Relaxed structures: Y2Fe2CSi2

In Y2Fe2CSi2, a fraction x of the Y atoms was replaced by La. Every composition used one cell of 7 atoms with 2 of these sites, and the atoms and the lattice relaxed.

Y2Fe2CSi2 (C2/m), relaxed in r2SCAN:
{"group": "C2/m", "cell": {"a": 10.531, "b": 3.914, "c": 6.733, "beta": 129.48}, "sites": [["C", "2a", 0, 0, 0], ["Fe", "4i", 0.1998, 0, 0.094], ["Si", "4i", 0.1649, 0, 0.7216], ["Y", "4i", 0.0582, 0.5, 0.2938]]}

Y2Fe2CSi2 (C2/m), relaxed in PBEsol:
{"group": "C2/m", "cell": {"a": 10.446, "b": 3.888, "c": 6.67, "beta": 129.47}, "sites": [["C", "2a", 0, 0, 0], ["Fe", "4i", 0.2012, 0, 0.0951], ["Si", "4i", 0.1619, 0, 0.7167], ["Y", "4i", 0.0596, 0.5, 0.2937]]}

Y2Fe2CSi2 (C2/m), relaxed in HISS:
{"group": "C2/m", "cell": {"a": 10.389, "b": 3.899, "c": 6.677, "beta": 129.63}, "sites": [["C", "2a", 0, 0, 0], ["Fe", "4i", 0.1997, 0, 0.3048], ["Si", "4i", 0.167, 0, 0.6065], ["Y", "4i", 0.0559, 0.5, 0.8188]]}

Y2Fe2CSi2 (C2/m), relaxed in HSE06:
{"group": "C2/m", "cell": {"a": 10.472, "b": 3.905, "c": 6.69, "beta": 129.68}, "sites": [["C", "2a", 0, 0, 0], ["Fe", "4i", 0.1998, 0, 0.3047], ["Si", "4i", 0.166, 0, 0.6068], ["Y", "4i", 0.0568, 0.5, 0.8202]]}

LaYFe2CSi2 (Cm), relaxed in PBEsol:
{"group": "Cm", "cell": {"a": 10.661, "b": 3.959, "c": 6.883, "beta": 129.68}, "sites": [["C", "2a", 0.0043, 0, 0.0134], ["Fe", "2a", 0.199, 0, 0.0915], ["Fe", "2a", 0.3034, 0.5, 0.912], ["La", "2a", 0.4374, 0, 0.6974], ["Si", "2a", 0.1695, 0, 0.7297], ["Si", "2a", 0.3304, 0.5, 0.2663], ["Y", "2a", 0.056, 0.5, 0.2896]]}

LaYFe2CSi2 (Cm), relaxed in HISS:
{"group": "Cm", "cell": {"a": 10.662, "b": 3.953, "c": 6.902, "beta": 129.39}, "sites": [["C", "2a", 0.0041, 0, 0.0123], ["Fe", "2a", 0.1963, 0, 0.0894], ["Fe", "2a", 0.307, 0.5, 0.9176], ["La", "2a", 0.4407, 0, 0.6951], ["Si", "2a", 0.1802, 0, 0.7468], ["Si", "2a", 0.3213, 0.5, 0.2528], ["Y", "2a", 0.0503, 0.5, 0.2859]]}

LaYFe2CSi2 (Cm), relaxed in HSE06:
{"group": "Cm", "cell": {"a": 10.686, "b": 3.961, "c": 6.91, "beta": 129.18}, "sites": [["C", "2a", 0.0039, 0, 0.0121], ["Fe", "2a", 0.1968, 0, 0.0904], ["Fe", "2a", 0.3064, 0.5, 0.9158], ["La", "2a", 0.4402, 0, 0.6956], ["Si", "2a", 0.1779, 0, 0.743], ["Si", "2a", 0.3231, 0.5, 0.2558], ["Y", "2a", 0.0517, 0.5, 0.2872]]}

La2Fe2CSi2 (C2/m), relaxed in r2SCAN:
{"group": "C2/m", "cell": {"a": 10.93, "b": 3.998, "c": 7.11, "beta": 126.83}, "sites": [["C", "2a", 0, 0, 0], ["Fe", "4i", 0.1878, 0, 0.0769], ["La", "4i", 0.0541, 0.5, 0.3027], ["Si", "4i", 0.194, 0, 0.7628]]}

La2Fe2CSi2 (C2/m), relaxed in PBEsol:
{"group": "C2/m", "cell": {"a": 10.826, "b": 3.984, "c": 7.046, "beta": 128.07}, "sites": [["C", "2a", 0, 0, 0], ["Fe", "4i", 0.1915, 0, 0.081], ["La", "4i", 0.0579, 0.5, 0.3032], ["Si", "4i", 0.1859, 0, 0.7536]]}

La2Fe2CSi2 (C2/m), relaxed in HISS:
{"group": "C2/m", "cell": {"a": 10.821, "b": 3.974, "c": 7.069, "beta": 127.28}, "sites": [["C", "2a", 0, 0, 0], ["Fe", "4i", 0.1874, 0, 0.075], ["La", "4i", 0.0527, 0.5, 0.302], ["Si", "4i", 0.1976, 0, 0.7697]]}

La2Fe2CSi2 (C2/m), relaxed in HSE06:
{"group": "C2/m", "cell": {"a": 10.849, "b": 3.985, "c": 7.077, "beta": 127.29}, "sites": [["C", "2a", 0, 0, 0], ["Fe", "4i", 0.1883, 0, 0.0771], ["La", "4i", 0.0537, 0.5, 0.302], ["Si", "4i", 0.1945, 0, 0.7653]]}
